Relaxed structures: Pt2Al3

The outermost plane of Al on both faces of a (11-20) film of Pt2Al3 was replaced by Cu, Ga or Ge. The film has 20 atoms in its cell. They relaxed, at the in-plane lattice that an earlier step gave it.

A (11-20) film of Pt2Al3, about 8 Å thick, relaxed in PBEsol (Quantum ESPRESSO):
20
Lattice="5.1944 0 0 0 7.2901 0 0 0 19.313" pbc="T T F"
Al 1.829 1.142 6.547
Al 0 3.645 6.485
Al 3.365 6.149 6.547
Pt 4.363 1.238 6.586
Pt 0.831 6.053 6.586
Al 0 0 8.591
Al 3.364 2.424 8.576
Al 1.831 4.866 8.576
Pt 0.885 2.458 8.661
Pt 4.31 4.832 8.661
Al 1.831 1.221 10.737
Pt 4.31 1.187 10.652
Al 0 3.645 10.722
Pt 0.885 6.103 10.652
Al 3.364 6.069 10.737
Pt 0.831 2.408 12.727
Pt 4.363 4.883 12.727
Al 0 0 12.828
Al 3.365 2.503 12.766
Al 1.829 4.787 12.766

A (11-20) film of Pt2Al3, about 8 Å thick, with Cu for the outermost Al, relaxed in PBEsol (Quantum ESPRESSO):
20
Lattice="5.1944 0 0 0 7.2901 0 0 0 19.3662" pbc="T T F"
Cu 0 3.645 6.608
Pt 4.466 1.209 6.706
Pt 0.728 6.081 6.706
Cu 1.93 1.055 6.78
Cu 3.265 6.235 6.78
Al 3.377 2.399 8.58
Al 1.818 4.891 8.58
Al 0 0 8.665
Pt 0.917 2.479 8.704
Pt 4.277 4.811 8.704
Pt 4.277 1.166 10.663
Al 0 3.645 10.701
Pt 0.917 6.125 10.663
Al 1.818 1.246 10.786
Al 3.377 6.044 10.786
Cu 3.265 2.59 12.587
Cu 1.93 4.7 12.587
Pt 0.728 2.436 12.66
Pt 4.466 4.854 12.66
Cu 0 0 12.758

A (11-20) film of Pt2Al3, about 8 Å thick, with Ga for the outermost Al, relaxed in PBEsol (Quantum ESPRESSO):
20
Lattice="5.1944 0 0 0 7.2901 0 0 0 19.3662" pbc="T T F"
Ga 0 3.645 6.421
Ga 1.841 1.138 6.537
Ga 3.354 6.152 6.537
Pt 4.382 1.259 6.604
Pt 0.813 6.031 6.604
Al 0 0 8.605
Al 3.362 2.424 8.606
Al 1.832 4.867 8.606
Pt 0.887 2.469 8.717
Pt 4.308 4.822 8.717
Pt 4.308 1.176 10.649
Pt 0.887 6.114 10.649
Al 1.832 1.222 10.76
Al 0 3.645 10.761
Al 3.362 6.069 10.76
Pt 0.813 2.386 12.762
Ga 3.354 2.507 12.829
Ga 1.841 4.783 12.829
Pt 4.382 4.904 12.762
Ga 0 0 12.945

A (11-20) film of Pt2Al3, about 8 Å thick, with Ge for the outermost Al, relaxed in PBEsol (Quantum ESPRESSO):
20
Lattice="5.1944 0 0 0 7.2901 0 0 0 19.3662" pbc="T T F"
Ge 0 3.645 6.345
Ge 1.789 1.199 6.466
Ge 3.405 6.091 6.466
Pt 4.28 1.2 6.666
Pt 0.914 6.09 6.666
Pt 0.869 2.474 8.619
Pt 4.326 4.816 8.619
Al 0 0 8.656
Al 3.362 2.415 8.664
Al 1.832 4.876 8.664
Al 1.832 1.23 10.703
Pt 4.326 1.171 10.747
Al 0 3.645 10.71
Pt 0.869 6.119 10.747
Al 3.362 6.06 10.703
Pt 0.914 2.445 12.7
Pt 4.28 4.845 12.7
Ge 3.405 2.446 12.9
Ge 1.789 4.844 12.9
Ge 0 0 13.021
